Relaxed structures: MgZn2O3

One point defect at a time was put into MgZn2O3: Zn vacancy (site 1 of 2); Zn vacancy (site 2 of 2). The perfect cell has 24 atoms. Its lattice was held, and the atoms relaxed.

MgZn2O3 (P21), relaxed in PBE (VASP):
{"group": "P2_1", "cell": {"a": 3.3, "b": 5.258, "c": 8.68, "beta": 100.96}, "sites": [["Mg", "2a", 0.4433, 0.5004, 0.8864], ["O", "2a", 0.11, 0.8837, 0.22], ["O", "2a", 0.2219, 0.3798, 0.4439], ["O", "2a", 0.4461, 0.8801, 0.892], ["Zn", "2a", 0.1103, 0.5008, 0.2208], ["Zn", "2a", 0.222, 0.9962, 0.444]]}

A neutral Zn vacancy (site 1 of 2) in MgZn2O3 (P21), 24-atom cell, spin-polarized, relaxed in PBE (VASP):
23
Lattice="-3.2995 0 5.258 -3.2995 0 -5.258 -1.6498 -8.5223 0" pbc="T T T"
O -4.96 -6.659 -4.646
Zn -4.952 -6.635 -2.638
Zn -3.296 -3.762 -2.647
Mg -4.949 -0.968 -2.59
O -6.596 -7.583 -1.988
O -3.307 -7.59 -1.998
O -4.944 -4.736 -2.005
O -3.298 -1.898 -2.008
Mg -6.589 -7.522 -0.001
Mg -3.313 -7.539 -0.012
Zn -4.952 -4.708 -0.003
Zn -1.65 -4.745 0.005
Zn -3.29 -1.917 0.002
O -4.942 -6.597 0.609
O -3.294 -3.818 0.627
O -6.603 -3.971 0.678
O -4.75 -0.838 0.678
O -1.835 -0.844 0.689
Zn -4.951 -6.649 2.614
Zn -3.304 -3.779 2.667
Mg -4.952 -0.971 2.655
O -3.302 -1.91 3.092
O -4.956 -4.747 3.26

A neutral Zn vacancy (site 2 of 2) in MgZn2O3 (P21), 24-atom cell, spin-polarized, relaxed in PBE (VASP):
23
Lattice="-3.2995 0 5.258 -3.2995 0 -5.258 -1.6498 -8.5223 0" pbc="T T T"
O -4.942 -6.645 -4.645
Zn -4.947 -6.626 -2.637
Zn -3.304 -3.762 -2.596
Mg -4.939 -0.966 -2.646
O -6.587 -7.581 -2.011
O -3.312 -7.62 -2.02
O -3.303 -1.871 -2.022
O -4.8 -4.818 -1.92
Mg -6.6 -7.567 -0.008
Mg -3.297 -7.554 -0.016
Zn -4.948 -4.729 0.04
Zn -1.646 -4.726 0.026
Zn -6.603 -1.909 -0.044
Zn -3.294 -1.885 0.009
O -3.296 -3.784 0.496
O -4.954 -6.651 0.619
O -4.95 -0.935 0.616
O -1.648 -0.922 0.625
O -6.6 -3.785 0.654
Zn -4.952 -6.65 2.628
Mg -4.961 -0.992 2.6
O -5.106 -4.826 3.327
O -3.299 -1.676 3.311
